Relaxed structures: Ta2TiC3

One point defect at a time was put into Ta2TiC3: C vacancy (next to 5 Ta and 1 Ti); Ti vacancy; Ta vacancy. The perfect cell has 30 atoms. Its lattice was held, and the atoms relaxed.

A neutral C vacancy (next to 5 Ta and 1 Ti) in Ta2TiC3 (I4/mmm), 30-atom cell, relaxed in PBEsol (VASP):
{"group": "I4", "cell": {"a": 6.965, "c": 13.181}, "sites": [["C", "2a", 0, 0, 0.1011], ["C", "2a", 0, 0, 0.7635], ["C", "8c", 0.0992, 0.2983, 0.5996], ["C", "8c", 0.0995, 0.3022, 0.9349], ["C", "8c", 0.1002, 0.2992, 0.2654], ["Ta", "2a", 0, 0, 0.2584], ["Ta", "2a", 0, 0, 0.9367], ["Ta", "8c", 0.1028, 0.3028, 0.7633], ["Ta", "8c", 0.1071, 0.3101, 0.4362], ["Ti", "2a", 0, 0, 0.6061], ["Ti", "8c", 0.103, 0.3027, 0.1004]]}

A neutral Ti vacancy in Ta2TiC3 (I4/mmm), 30-atom cell, relaxed in PBEsol (VASP):
{"group": "I4/m", "cell": {"a": 6.965, "c": 13.181}, "sites": [["C", "2b", 0, 0, 0.5], ["C", "4e", 0, 0, 0.1693], ["C", "8h", 0.102, 0.3082, 0], ["C", "16i", 0.1008, 0.2998, 0.3357], ["Ta", "4e", 0, 0, 0.3399], ["Ta", "16i", 0.0977, 0.2975, 0.1615], ["Ti", "8h", 0.111, 0.302, 0.5]]}

A neutral Ta vacancy in Ta2TiC3 (I4/mmm), 30-atom cell, relaxed in PBEsol (VASP):
{"group": "I4", "cell": {"a": 6.965, "c": 13.181}, "sites": [["C", "2a", 0, 0, 0.305], ["C", "2a", 0, 0, 0.635], ["C", "2a", 0, 0, 0.96], ["C", "8c", 0.1001, 0.3051, 0.1343], ["C", "8c", 0.1007, 0.3001, 0.4657], ["C", "8c", 0.1028, 0.3002, 0.7995], ["Ta", "2a", 0, 0, 0.4675], ["Ta", "8c", 0.0976, 0.2968, 0.9656], ["Ta", "8c", 0.1148, 0.3025, 0.6362], ["Ti", "2a", 0, 0, 0.7962], ["Ti", "8c", 0.0963, 0.2954, 0.2986]]}
